Relaxed structures: Y6C3Se2S

Biaxial strain was applied to Y6C3Se2S in the (001) plane. Positive strain is tensile. Indices refer to the conventional cell of the ordered crystal (C2/m). On the hexagonal axes of the simpler crystal in which Se and S aren't told apart, (001) is of the type {0001}. The atoms and the rest of the lattice relaxed, so that the only stress is the imposed one.

Y6C3Se2S (C2/m), relaxed in r2SCAN+D3(BJ)-ATM:
{"group": "C2/m", "cell": {"a": 6.483, "b": 11.227, "c": 6.824, "beta": 108.44}, "sites": [["C", "2a", 0, 0, 0], ["C", "4g", 0, 0.334, 0], ["S", "2d", 0, 0.5, 0.5], ["Se", "4h", 0, 0.167, 0.5], ["Y", "4i", 0.2312, 0.5, 0.2074], ["Y", "8j", 0.2371, 0.1644, 0.205]]}

Y6C3Se2S (C2/m), +0.5% biaxial strain in the (001) plane, relaxed in r2SCAN:
{"group": "C2/m", "cell": {"a": 6.536, "b": 11.32, "c": 6.834, "beta": 108.57}, "sites": [["C", "2a", 0, 0, 0], ["C", "4g", 0, 0.3341, 0], ["S", "2d", 0, 0.5, 0.5], ["Se", "4h", 0, 0.1671, 0.5], ["Y", "4i", 0.231, 0.5, 0.2073], ["Y", "8j", 0.2371, 0.1644, 0.2047]]}

Y6C3Se2S (C2/m), +0.5% biaxial strain in the (001) plane, relaxed in PBEsol:
{"group": "C2/m", "cell": {"a": 6.458, "b": 11.185, "c": 6.75, "beta": 108.58}, "sites": [["C", "2a", 0, 0, 0], ["C", "4g", 0, 0.3339, 0], ["S", "2d", 0, 0.5, 0.5], ["Se", "4h", 0, 0.1671, 0.5], ["Y", "4i", 0.2314, 0.5, 0.2087], ["Y", "8j", 0.2377, 0.1643, 0.2063]]}

Y6C3Se2S (C2/m), +0.5% biaxial strain in the (001) plane, relaxed in r2SCAN+D3(BJ)-ATM:
{"group": "C2/m", "cell": {"a": 6.515, "b": 11.283, "c": 6.811, "beta": 108.58}, "sites": [["C", "2a", 0, 0, 0], ["C", "4g", 0, 0.3341, 0], ["S", "2d", 0, 0.5, 0.5], ["Se", "4h", 0, 0.1671, 0.5], ["Y", "4i", 0.2311, 0.5, 0.2075], ["Y", "8j", 0.2372, 0.1644, 0.205]]}

Y6C3Se2S (C2/m), +1% biaxial strain in the (001) plane, relaxed in r2SCAN:
{"group": "C2/m", "cell": {"a": 6.569, "b": 11.376, "c": 6.821, "beta": 108.71}, "sites": [["C", "2a", 0, 0, 0], ["C", "4g", 0, 0.3342, 0], ["S", "2d", 0, 0.5, 0.5], ["Se", "4h", 0, 0.1671, 0.5], ["Y", "4i", 0.231, 0.5, 0.2074], ["Y", "8j", 0.2372, 0.1643, 0.2048]]}

Y6C3Se2S (C2/m), +1% biaxial strain in the (001) plane, relaxed in PBEsol:
{"group": "C2/m", "cell": {"a": 6.49, "b": 11.241, "c": 6.735, "beta": 108.72}, "sites": [["C", "2a", 0, 0, 0], ["C", "4g", 0, 0.334, 0], ["S", "2d", 0, 0.5, 0.5], ["Se", "4h", 0, 0.1671, 0.5], ["Y", "4i", 0.2314, 0.5, 0.2089], ["Y", "8j", 0.2377, 0.1643, 0.2064]]}

Y6C3Se2S (C2/m), +1% biaxial strain in the (001) plane, relaxed in r2SCAN+D3(BJ)-ATM:
{"group": "C2/m", "cell": {"a": 6.547, "b": 11.339, "c": 6.797, "beta": 108.71}, "sites": [["C", "2a", 0, 0, 0], ["C", "4g", 0, 0.3342, 0], ["S", "2d", 0, 0.5, 0.5], ["Se", "4h", 0, 0.1671, 0.5], ["Y", "4i", 0.2311, 0.5, 0.2077], ["Y", "8j", 0.2372, 0.1643, 0.2051]]}

Y6C3Se2S (C2/m), +1.5% biaxial strain in the (001) plane, relaxed in r2SCAN:
{"group": "C2/m", "cell": {"a": 6.601, "b": 11.432, "c": 6.808, "beta": 108.84}, "sites": [["C", "2a", 0, 0, 0], ["C", "4g", 0, 0.3343, 0], ["S", "2d", 0, 0.5, 0.5], ["Se", "4h", 0, 0.1671, 0.5], ["Y", "4i", 0.2309, 0.5, 0.2076], ["Y", "8j", 0.2372, 0.1643, 0.2049]]}

Y6C3Se2S (C2/m), +1.5% biaxial strain in the (001) plane, relaxed in PBEsol:
{"group": "C2/m", "cell": {"a": 6.522, "b": 11.297, "c": 6.721, "beta": 108.86}, "sites": [["C", "2a", 0, 0, 0], ["C", "4g", 0, 0.3341, 0], ["S", "2d", 0, 0.5, 0.5], ["Se", "4h", 0, 0.1671, 0.5], ["Y", "4i", 0.2313, 0.5, 0.2091], ["Y", "8j", 0.2378, 0.1642, 0.2064]]}

Y6C3Se2S (C2/m), +1.5% biaxial strain in the (001) plane, relaxed in r2SCAN+D3(BJ)-ATM:
{"group": "C2/m", "cell": {"a": 6.58, "b": 11.395, "c": 6.784, "beta": 108.84}, "sites": [["C", "2a", 0, 0, 0], ["C", "4g", 0, 0.3343, 0], ["S", "2d", 0, 0.5, 0.5], ["Se", "4h", 0, 0.1671, 0.5], ["Y", "4i", 0.231, 0.5, 0.2079], ["Y", "8j", 0.2373, 0.1643, 0.2051]]}

Y6C3Se2S (C2/m), +1.5% biaxial strain in the (001) plane, other dimensions held, relaxed in r2SCAN:
{"group": "C2/m", "cell": {"a": 6.601, "b": 11.432, "c": 6.857, "beta": 108.7}, "sites": [["C", "2a", 0, 0, 0], ["C", "4g", 0, 0.3343, 0], ["S", "2d", 0, 0.5, 0.5], ["Se", "4h", 0, 0.1671, 0.5], ["Y", "4i", 0.2308, 0.5, 0.207], ["Y", "8j", 0.237, 0.1643, 0.2044]]}

Y6C3Se2S (C2/m), +1.5% biaxial strain in the (001) plane, other dimensions held, relaxed in PBEsol:
{"group": "C2/m", "cell": {"a": 6.522, "b": 11.297, "c": 6.776, "beta": 108.7}, "sites": [["C", "2a", 0, 0, 0], ["C", "4g", 0, 0.3341, 0], ["S", "2d", 0, 0.5, 0.5], ["Se", "4h", 0, 0.1671, 0.5], ["Y", "4i", 0.2312, 0.5, 0.2084], ["Y", "8j", 0.2376, 0.1643, 0.2059]]}

Y6C3Se2S (C2/m), +1.5% biaxial strain in the (001) plane, other dimensions held, relaxed in r2SCAN+D3(BJ)-ATM:
{"group": "C2/m", "cell": {"a": 6.58, "b": 11.395, "c": 6.834, "beta": 108.7}, "sites": [["C", "2a", 0, 0, 0], ["C", "4g", 0, 0.3342, 0], ["S", "2d", 0, 0.5, 0.5], ["Se", "4h", 0, 0.1671, 0.5], ["Y", "4i", 0.2309, 0.5, 0.2073], ["Y", "8j", 0.2371, 0.1643, 0.2046]]}
